Crystal record: Cr4C3N (Pm-3m)

Cr4C3N was modelled from TiN (Fm-3m) by replacing 75% of the N by C in an ordered pattern, then replacing Ti by Cr.

Method
We optimised the atoms and lattice with plane-wave PBEsol in VASP, keeping the symmetry. We then ran r2SCAN+rVV10 (VASP) and all-electron LDA (FLEUR) on the result. For comparison we relaxed it with the machine-learned potential PET-OMat-S.

Computing times, on virtual CPUs of a shared server
Method | k-points | One run
PBEsol (VASP) | 8×8×8 | not given
LDA (FLEUR) | 8×8×8 | 13 min on 1 CPU
r2SCAN+rVV10 (VASP) | 8×8×8 | not given
PET-OMat-S | n/a | under 1 s on 1 CPU
One run is the wall time to compute the 8-atom cell from scratch, at fixed geometry with those k-points, plus any analysis of its bands, orbitals and charges, which differs between methods.

The density of states is a broadened average over interpolated bands, and can be 20% or more from the value at the Fermi level itself. The formation energy's elemental references include diamond-cubic C. Bulk Cr4C3N was computed with parallel spins. At its relaxed geometry under PBEsol, the lower of two antiparallel starts ends about 15 meV per magnetic atom lower, so the moment, gap and stability given are not the ground state's.

Structure
Cubic, Pm-3m (No. 221), with a = 4.049 Å
C 3c (0, 1/2, 1/2)
N 1a (0, 0, 0)
Cr 3d (0, 0, 1/2), 1b (1/2, 1/2, 1/2)

Properties
Formation energy (eV/atom): PBEsol gives −0.073, PET-OMat-S gives −0.007
Spin moment per atom (μB): PBEsol gives 0.64, r2SCAN+rVV10 gives 0.99, LDA gives 0.40
Volume per atom (Å³): PBEsol gives 8.30, PET-OMat-S gives 8.54
Bulk modulus (GPa): PBEsol gives 286, PET-OMat-S gives 217
Density of states at E_F (states/eV per atom): PBEsol gives 0.90, r2SCAN+rVV10 gives 0.34, LDA gives 1.11
Shear modulus (GPa): PBEsol gives 138, PET-OMat-S gives 127

It has no band gap in PBEsol, and the states at the Fermi level are mainly Cr d.

Stability
At 0 K, PET-OMat-S finds no imaginary vibration in a supercell of 64 atoms.